MgCd2ZnSe4 (P3m1)

MgCd2ZnSe4 was derived from MgCd2ZnO4 (P3m1; itself made from ZnO by substitution) by replacing O by Se.

How was it computed?
We optimised the atoms and lattice with plane-wave PBEsol in GPAW, keeping the symmetry. We then ran the hybrid PBE0 (VASP) on the result. For comparison we relaxed it with the machine-learned potential MACE-MPA-0+D3(BJ).

Computing times, on virtual CPUs of a shared server
Method | k-points | One run
PBEsol (GPAW) | 7×7×2 | 3.7 min on 2 CPUs
PBE0 (VASP) | 4×4×1 | not given
MACE-MPA-0+D3(BJ) | n/a | under 1 s on 1 CPU
One run is the wall time to compute the 8-atom cell from scratch, at fixed geometry with those k-points, plus any analysis of its bands, orbitals and charges, which differs between methods.

Where are the atoms?
The crystal is trigonal, P3m1 (No. 156), with a = 4.191 Å, c = 13.750 Å. Its sites are Se 1b (1/3, 2/3, 0.5541), 1a (0, 0, 0.8031), 1b (1/3, 2/3, 0.0642), 1a (0, 0, 0.3245); Mg 1b (1/3, 2/3, 0.7420); Zn 1a (0, 0, 0.5025); Cd 1a (0, 0, 0.9939), 1b (1/3, 2/3, 0.2550). Mg has 4 Se at 2.56 to 2.58 Å; Zn has 4 Se at 2.45 to 2.52 Å; Cd has 4 Se at 2.60 to 2.62 Å.

What does the calculation predict?
Band gap (eV): PBEsol gives 0.84, PBE0 gives 2.66
Formation energy (eV/atom): PBEsol gives −0.734, MACE-MPA-0+D3(BJ) gives −0.756
Volume per atom (Å³): PBEsol gives 26.15, MACE-MPA-0+D3(BJ) gives 26.65
Bulk modulus (GPa): MACE-MPA-0+D3(BJ) gives 48
Harmonic-mean electron mass (m_e): PBEsol gives 0.091
Harmonic-mean hole mass (m_e): PBEsol gives 0.27

In PBEsol the gap is direct; the valence edge is mainly Se p; the conduction edge is mainly Se s, Zn s and Cd s.

What is known of its stability?
At 0 K, MACE-MPA-0+D3(BJ) finds no imaginary vibration in a supercell of 32 atoms.